Relaxed structures: TiCoPdGa

In TiCoPdGa, one Co atom in 8 was replaced by Fe, Ni or Ir. All runs used one cell of 32 atoms, in which the atoms and the lattice relaxed.

TiCoPdGa (F-43m), spin-polarized, relaxed in r2SCAN+rVV10:
{"group": "F-43m", "cell": {"a": 6.032}, "sites": [["Co", "4d", 0.25, 0.25, 0.75], ["Ga", "4b", 0, 0, 0.5], ["Pd", "4c", 0.25, 0.25, 0.25], ["Ti", "4a", 0, 0, 0]]}

Fe substituting for Co in TiCoPdGa (F-43m), 1 in 8, spin-polarized, relaxed in r2SCAN:
{"group": "F-43m", "cell": {"a": 12.104}, "sites": [["Co", "4c", 0.25, 0.25, 0.25], ["Co", "24f", 0, 0, 0.2499], ["Fe", "4d", 0.25, 0.25, 0.75], ["Ga", "16e", 0.1248, 0.1248, 0.3752], ["Ga", "16e", 0.1255, 0.1255, 0.8745], ["Pd", "4a", 0, 0, 0], ["Pd", "4b", 0, 0, 0.5], ["Pd", "24g", 0.0011, 0.25, 0.25], ["Ti", "16e", 0.125, 0.125, 0.125], ["Ti", "16e", 0.1258, 0.1258, 0.6258]]}

Fe substituting for Co in TiCoPdGa (F-43m), 1 in 8, spin-polarized, relaxed in PBEsol (doubtful):
{"group": "F-43m", "cell": {"a": 11.973}, "sites": [["Co", "4c", 0.25, 0.25, 0.25], ["Co", "24f", 0, 0, 0.25], ["Fe", "4d", 0.25, 0.25, 0.75], ["Ga", "16e", 0.1249, 0.1249, 0.3751], ["Ga", "16e", 0.1252, 0.1252, 0.8748], ["Pd", "4a", 0, 0, 0], ["Pd", "4b", 0, 0, 0.5], ["Pd", "24g", 0.0003, 0.25, 0.25], ["Ti", "16e", 0.1246, 0.1246, 0.1246], ["Ti", "16e", 0.1249, 0.1249, 0.6249]]}

Fe substituting for Co in TiCoPdGa (F-43m), 1 in 8, spin-polarized, relaxed in r2SCAN+rVV10:
{"group": "F-43m", "cell": {"a": 12.063}, "sites": [["Co", "4c", 0.25, 0.25, 0.25], ["Co", "24f", 0, 0, 0.2499], ["Fe", "4d", 0.25, 0.25, 0.75], ["Ga", "16e", 0.1248, 0.1248, 0.3752], ["Ga", "16e", 0.1255, 0.1255, 0.8745], ["Pd", "4a", 0, 0, 0], ["Pd", "4b", 0, 0, 0.5], ["Pd", "24g", 0.001, 0.25, 0.25], ["Ti", "16e", 0.125, 0.125, 0.125], ["Ti", "16e", 0.1257, 0.1257, 0.6257]]}

Ni substituting for Co in TiCoPdGa (F-43m), 1 in 8, spin-polarized, relaxed in r2SCAN:
{"group": "F-43m", "cell": {"a": 12.1}, "sites": [["Co", "4c", 0.25, 0.25, 0.25], ["Co", "24f", 0, 0, 0.2495], ["Ga", "16e", 0.1248, 0.1248, 0.3752], ["Ga", "16e", 0.1252, 0.1252, 0.8748], ["Ni", "4d", 0.25, 0.25, 0.75], ["Pd", "4a", 0, 0, 0], ["Pd", "4b", 0, 0, 0.5], ["Pd", "24g", 0.0011, 0.25, 0.25], ["Ti", "16e", 0.1254, 0.1254, 0.1254], ["Ti", "16e", 0.1259, 0.1259, 0.6259]]}

Ni substituting for Co in TiCoPdGa (F-43m), 1 in 8, spin-polarized, relaxed in PBEsol (doubtful):
{"group": "F-43m", "cell": {"a": 11.975}, "sites": [["Co", "4c", 0.25, 0.25, 0.25], ["Co", "24f", 0, 0, 0.2502], ["Ga", "16e", 0.1251, 0.1251, 0.3749], ["Ga", "16e", 0.1252, 0.1252, 0.8748], ["Ni", "4d", 0.25, 0.25, 0.75], ["Pd", "4a", 0, 0, 0], ["Pd", "4b", 0, 0, 0.5], ["Pd", "24g", 0.0011, 0.25, 0.25], ["Ti", "16e", 0.1245, 0.1245, 0.6245], ["Ti", "16e", 0.1249, 0.1249, 0.1249]]}

Ni substituting for Co in TiCoPdGa (F-43m), 1 in 8, spin-polarized, relaxed in r2SCAN+rVV10:
{"group": "F-43m", "cell": {"a": 12.06}, "sites": [["Co", "4c", 0.25, 0.25, 0.25], ["Co", "24f", 0, 0, 0.2496], ["Ga", "16e", 0.1248, 0.1248, 0.3752], ["Ga", "16e", 0.1252, 0.1252, 0.8748], ["Ni", "4d", 0.25, 0.25, 0.75], ["Pd", "4a", 0, 0, 0], ["Pd", "4b", 0, 0, 0.5], ["Pd", "24g", 0.001, 0.25, 0.25], ["Ti", "16e", 0.1254, 0.1254, 0.1254], ["Ti", "16e", 0.1259, 0.1259, 0.6259]]}

Ir substituting for Co in TiCoPdGa (F-43m), 1 in 8, spin-polarized, relaxed in r2SCAN:
{"group": "F-43m", "cell": {"a": 12.14}, "sites": [["Co", "4c", 0.25, 0.25, 0.25], ["Co", "24f", 0, 0, 0.25], ["Ga", "16e", 0.1225, 0.1225, 0.8775], ["Ga", "16e", 0.1248, 0.1248, 0.3752], ["Ir", "4d", 0.25, 0.25, 0.75], ["Pd", "4a", 0, 0, 0], ["Pd", "4b", 0, 0, 0.5], ["Pd", "24g", 0.0001, 0.25, 0.75], ["Ti", "16e", 0.1246, 0.1246, 0.6246], ["Ti", "16e", 0.1254, 0.1254, 0.1254]]}

Ir substituting for Co in TiCoPdGa (F-43m), 1 in 8, spin-polarized, relaxed in PBEsol:
{"group": "F-43m", "cell": {"a": 12.004}, "sites": [["Co", "4c", 0.25, 0.25, 0.25], ["Co", "24f", 0, 0, 0.2505], ["Ga", "16e", 0.1224, 0.1224, 0.8776], ["Ga", "16e", 0.1257, 0.1257, 0.3743], ["Ir", "4d", 0.25, 0.25, 0.75], ["Pd", "4a", 0, 0, 0], ["Pd", "4b", 0, 0, 0.5], ["Pd", "24g", 0.0008, 0.25, 0.75], ["Ti", "16e", 0.1229, 0.1229, 0.6229], ["Ti", "16e", 0.1252, 0.1252, 0.1252]]}

Ir substituting for Co in TiCoPdGa (F-43m), 1 in 8, spin-polarized, relaxed in r2SCAN+rVV10:
{"group": "F-43m", "cell": {"a": 12.099}, "sites": [["Co", "4c", 0.25, 0.25, 0.25], ["Co", "24f", 0, 0, 0.2501], ["Ga", "16e", 0.1225, 0.1225, 0.8775], ["Ga", "16e", 0.1249, 0.1249, 0.3751], ["Ir", "4d", 0.25, 0.25, 0.75], ["Pd", "4a", 0, 0, 0], ["Pd", "4b", 0, 0, 0.5], ["Pd", "24g", 0.0003, 0.25, 0.75], ["Ti", "16e", 0.1244, 0.1244, 0.6244], ["Ti", "16e", 0.1255, 0.1255, 0.1255]]}
